Crystal record: Ba2Ac2O4IBr (Amm2)

Ba2Ac2O4IBr was modelled from BaAcO2I (I4mm) by replacing 50% of the I by Br in an ordered pattern.

How was it computed?
Our DFT code relaxed the cell in r2SCAN, with our DFT code's soft PAW datasets, plane waves to 590 eV, Gaussian smearing of 0.02 eV. That geometry also served for the hybrid HSE06 (our DFT code). A copy was also relaxed with PBEsol (our DFT code).

Computing times, on virtual CPUs of a shared AMD EPYC server
Method | k-points | One run
r2SCAN (our DFT code) | 4×4×4 | 2 min on 1 CPU
PBEsol (our DFT code) | 4×4×4 | 66 s on 1 CPU
r2SCAN (our DFT code, second run) | 4×4×4 | 64 s on 1 CPU
HSE06 (our DFT code) | 2×2×2 | 79 s on 1 CPU
HISS (our DFT code) | 2×2×2 | 96 s on 1 CPU
HSE06+BSE (VASP) | 4×4×4 | not given
One run is the wall time to compute the 10-atom cell from scratch, at fixed geometry with those k-points, plus any analysis of its bands, orbitals and charges, which differs between methods. The time of a method with +BSE in its name includes its semilocal bands and screening, but not the run whose gap it borrows.

Spin-orbit coupling is left out of the properties listed below, though the crystal holds Ac and I. The formation energy's elemental references include the Br2 molecule and the I2 molecule.

Where are the atoms?
The crystal is orthorhombic (Amm2). Its primitive cell in fractional coordinates:
a, b, c = 6.117, 6.116, 7.725 Å; α, β, γ = 90°, 113.32°, 90°
O 0.3449 0.2499 0.1901
O 0.8452 0.7501 0.1901
O 0.8452 0.2499 0.1901
O 0.3449 0.7501 0.1901
Br 0.8317 0.5 0.6634
I 0.3334 0 0.6667
Ba 0.9975 0 0.9949
Ba 0.4977 0.5 0.9953
Ac 0.6694 0 0.3388
Ac 0.1695 0.5 0.339

What is known of its stability?
At 0 K, r2SCAN finds no imaginary vibration at the zone centre, though the machine-learned potential MACE-MPA-0 finds almost no stiffness against one strain. Its r2SCAN energy of mixing from BaAcO2I and BaAcO2Br in the I4mm structure is +3 meV/atom.

What does the calculation predict?
Property | Method and value
Band gap (eV) | r2SCAN gives 3.63, HSE06 gives 4.29, PBEsol gives 3.07
Formation energy (eV/atom) | r2SCAN gives −3.129, PBEsol gives −2.911
Volume per atom (Å³) | r2SCAN gives 26.54, PBEsol gives 25.44
Bulk modulus (GPa) | PBEsol gives 35

In r2SCAN the gap is indirect; the valence edge is mainly O p. Excitons were added by the Bethe-Salpeter equation (HSE06+BSE, in VASP), on PBEsol bands moved rigidly to the gap of HSE06. The equation's k-mesh and limited bands can put its refractive index 5% off, or 10% near the absorption edge. HSE06's gap is often 1 to 3 eV too narrow in a wide-gap crystal, and about 1 eV in a thin film, which puts the excitons too low by as much, and an index up to 15% too high. In HSE06+BSE, the mean refractive index at 589 nm is 2.14.